Relaxed structures: Sb2Se2Te

Shear strain was applied to Sb2Se2Te between [11-20] and [1-100]. The strain is the decrease of the right angle between them, in hundredths of a radian. Only the atoms relaxed in the strained cells.

Sb2Se2Te (R3m), relaxed in HSE06+D3 (VASP):
{"group": "R3m", "cell": {"a": 4.089, "c": 29.553}, "sites": [["Sb", "3a", 0, 0, 0.0011], ["Sb", "3a", 0, 0, 0.211], ["Se", "3a", 0, 0, 0.6053], ["Se", "3a", 0, 0, 0.8271], ["Te", "3a", 0, 0, 0.3937]]}

Sb2Se2Te (R3m), relaxed in r2SCAN+D4 (VASP):
{"group": "R3m", "cell": {"a": 4.116, "c": 29.71}, "sites": [["Sb", "3a", 0, 0, 0.0009], ["Sb", "3a", 0, 0, 0.2111], ["Se", "3a", 0, 0, 0.6053], ["Se", "3a", 0, 0, 0.8272], ["Te", "3a", 0, 0, 0.3938]]}

Sb2Se2Te (R3m), relaxed in PBEsol+D3(BJ) (SIESTA):
{"group": "R3m", "cell": {"a": 4.089, "c": 28.033}, "sites": [["Sb", "3a", 0, 0, 0.7914], ["Sb", "3a", 0, 0, 0.9959], ["Se", "3a", 0, 0, 0.1801], ["Se", "3a", 0, 0, 0.3952], ["Te", "3a", 0, 0, 0.599]]}

Sb2Se2Te (R3m), +0.75% shear strain between [11-20] and [1-100], relaxed in HSE06+D3 (VASP):
5
Lattice="2.0575 3.5483 0 2.0309 -3.533 0 -2.0398 1.1726 -9.8547" pbc="T T T"
Se 0.011 2.361 -8.04
Sb -0.011 0 -6.24
Se 2.04 1.188 -4.743
Te 2.052 -1.172 -1.786
Sb 0.005 0 -0.033

Sb2Se2Te (R3m), +0.75% shear strain between [11-20] and [1-100], relaxed in r2SCAN+D3(BJ) (VASP):
5
Lattice="2.0687 3.5678 0 2.042 -3.5523 0 -2.0509 1.179 -9.8376" pbc="T T T"
Se 0.01 2.373 -8.024
Sb -0.01 0 -6.222
Se 2.052 1.194 -4.717
Te 2.062 -1.179 -1.804
Sb 0.005 0 -0.037

Sb2Se2Te (R3m), +0.75% shear strain between [11-20] and [1-100], relaxed in r2SCAN+D4 (VASP):
5
Lattice="2.0716 3.5726 0 2.0448 -3.5572 0 -2.0537 1.1806 -9.8989" pbc="T T T"
Se 0.011 2.377 -8.075
Sb -0.01 0 -6.27
Se 2.054 1.196 -4.766
Te 2.065 -1.18 -1.796
Sb 0.005 0 -0.028

Sb2Se2Te (R3m), +1.5% shear strain between [11-20] and [1-100], relaxed in HSE06+D3 (VASP):
5
Lattice="2.0708 3.556 0 2.0176 -3.5253 0 -2.0353 1.1649 -9.8547" pbc="T T T"
Se 0.022 2.361 -8.04
Sb -0.023 -0.002 -6.24
Se 2.036 1.196 -4.743
Te 2.06 -1.164 -1.786
Sb 0.011 0 -0.033

Sb2Se2Te (R3m), +1.5% shear strain between [11-20] and [1-100], relaxed in rev-vdW-DF2 (VASP):
5
Lattice="2.0995 3.6053 0 2.0456 -3.5742 0 -2.0636 1.181 -9.685" pbc="T T T"
Se 0.02 2.393 -7.896
Sb -0.013 -0.001 -6.091
Se 2.067 1.212 -4.555
Te 2.082 -1.181 -1.864
Sb 0.008 0 -0.077

Sb2Se2Te (R3m), +1.5% shear strain between [11-20] and [1-100], relaxed in r2SCAN+D3(BJ) (VASP):
5
Lattice="2.0821 3.5755 0 2.0287 -3.5446 0 -2.0465 1.1713 -9.8376" pbc="T T T"
Se 0.021 2.374 -8.024
Sb -0.019 -0.001 -6.223
Se 2.048 1.202 -4.717
Te 2.069 -1.171 -1.804
Sb 0.01 0 -0.037

Sb2Se2Te (R3m), +1.5% shear strain between [11-20] and [1-100], relaxed in r2SCAN+D4 (VASP):
5
Lattice="2.0849 3.5803 0 2.0315 -3.5495 0 -2.0493 1.1729 -9.8989" pbc="T T T"
Se 0.021 2.377 -8.075
Sb -0.02 -0.001 -6.27
Se 2.051 1.204 -4.766
Te 2.072 -1.172 -1.796
Sb 0.01 0 -0.028

Sb2Se2Te (R3m), +1.5% shear strain between [11-20] and [1-100], relaxed in PBEsol+D3(BJ) (SIESTA):
5
Lattice="2.071 3.5564 0 2.0179 -3.5257 0 -2.0356 1.165 -9.3458" pbc="T T T"
Se 0.019 2.361 -7.61
Sb -0.007 -0.001 -5.848
Se 2.041 1.195 -4.297
Te 2.05 -1.164 -1.895
Sb 0.005 0.001 -0.115

Sb2Se2Te (R3m), +2.25% shear strain between [11-20] and [1-100], relaxed in HSE06+D3 (VASP):
5
Lattice="2.084 3.5637 0 2.0044 -3.5177 0 -2.0309 1.1572 -9.8547" pbc="T T T"
Se 0.033 2.362 -8.04
Sb -0.035 -0.004 -6.24
Se 2.032 1.204 -4.744
Te 2.068 -1.156 -1.786
Sb 0.017 0 -0.033

Sb2Se2Te (R3m), +2.25% shear strain between [11-20] and [1-100], relaxed in rev-vdW-DF2 (VASP):
5
Lattice="2.1129 3.6131 0 2.0322 -3.5664 0 -2.0591 1.1733 -9.685" pbc="T T T"
Se 0.029 2.393 -7.896
Sb -0.019 -0.001 -6.091
Se 2.064 1.22 -4.555
Te 2.087 -1.173 -1.863
Sb 0.011 0 -0.077

Sb2Se2Te (R3m), +2.25% shear strain between [11-20] and [1-100], relaxed in r2SCAN+D3(BJ) (VASP):
5
Lattice="2.0954 3.5832 0 2.0153 -3.5369 0 -2.042 1.1636 -9.8376" pbc="T T T"
Se 0.031 2.374 -8.024
Sb -0.029 -0.003 -6.223
Se 2.045 1.21 -4.718
Te 2.076 -1.163 -1.804
Sb 0.015 0 -0.037

Sb2Se2Te (R3m), +2.25% shear strain between [11-20] and [1-100], relaxed in r2SCAN+D4 (VASP):
5
Lattice="2.0983 3.588 0 2.0181 -3.5417 0 -2.0448 1.1651 -9.8989" pbc="T T T"
Se 0.032 2.378 -8.075
Sb -0.031 -0.003 -6.27
Se 2.047 1.212 -4.766
Te 2.08 -1.164 -1.795
Sb 0.015 0 -0.028

Sb2Se2Te (R3m), +2.25% shear strain between [11-20] and [1-100], relaxed in PBEsol+D3(BJ) (SIESTA):
5
Lattice="2.0843 3.564 0 2.0046 -3.518 0 -2.0311 1.1573 -9.3458" pbc="T T T"
Se 0.028 2.361 -7.61
Sb -0.01 -0.001 -5.848
Se 2.039 1.203 -4.297
Te 2.051 -1.157 -1.895
Sb 0.007 0.001 -0.115
